SnTi2Te3Se3 (P3m1)

SnTi2Te3Se3 was built from PtPd2Te3Se3 (P3m1; itself made from PdTeSe by substitution) by replacing Pt by Sn, then replacing Pd by Ti.

How was it computed?
We optimised the atoms and lattice with plane-wave rev-vdW-DF2 in VASP, keeping the symmetry. We then ran the hybrid HSE06+D3(BJ) (VASP) and r2SCAN+D3(BJ) (VASP) on the result.

Computing times, on virtual CPUs of a shared Intel Xeon server
Method | k-points | One run
rev-vdW-DF2 (VASP) | 10×10×2 | 3.4 min on 8 CPUs
r2SCAN+D3(BJ) (VASP) | 10×10×2 | 4.9 min on 2 CPUs
r2SCAN-L (VASP) | 10×10×2 | 3.9 min on 2 CPUs
HSE06+D3(BJ) (VASP) | 10×10×2 | 24 min on 16 CPUs
One run is the wall time to compute the 9-atom cell from scratch, at fixed geometry with those k-points, plus any analysis of its bands, orbitals and charges, which differs between methods. HSE06+D3(BJ) (VASP) takes its exact exchange from every second k-point along each axis.

The cell's proportions changed by 33% as it relaxed. HSE06+D3(BJ) tends to make a metal's bands too wide and its moments too large, so a GGA is often nearer to measurement. The density of states is a broadened average over interpolated bands, and can be 20% or more from the value at the Fermi level itself.

Where are the atoms?
The crystal is trigonal (P3m1). Its primitive cell in extended XYZ format, in Å:
9
Lattice="3.7509 0 0 -1.8754 3.2483 0 0 0 19.2742" pbc="T T T"
Se 1.875 1.083 1.416
Se 1.875 1.083 8.179
Se 1.875 1.083 14.457
Ti 0 2.166 0.047
Ti 0 2.166 13.092
Te 0 0 4.548
Te 0 0 11.292
Te 0 0 17.526
Sn 0 2.166 6.54

What does the calculation predict?
Formation energy (eV/atom): rev-vdW-DF2 gives −0.660
Volume per atom (Å³): rev-vdW-DF2 gives 26.09
Density of states at E_F (states/eV per atom): rev-vdW-DF2 gives 0.47, HSE06+D3(BJ) gives 0.21, r2SCAN+D3(BJ) gives 0.37

It has no band gap in rev-vdW-DF2, and the states at the Fermi level are mainly Ti d and Te p. It has none in HSE06+D3(BJ) either.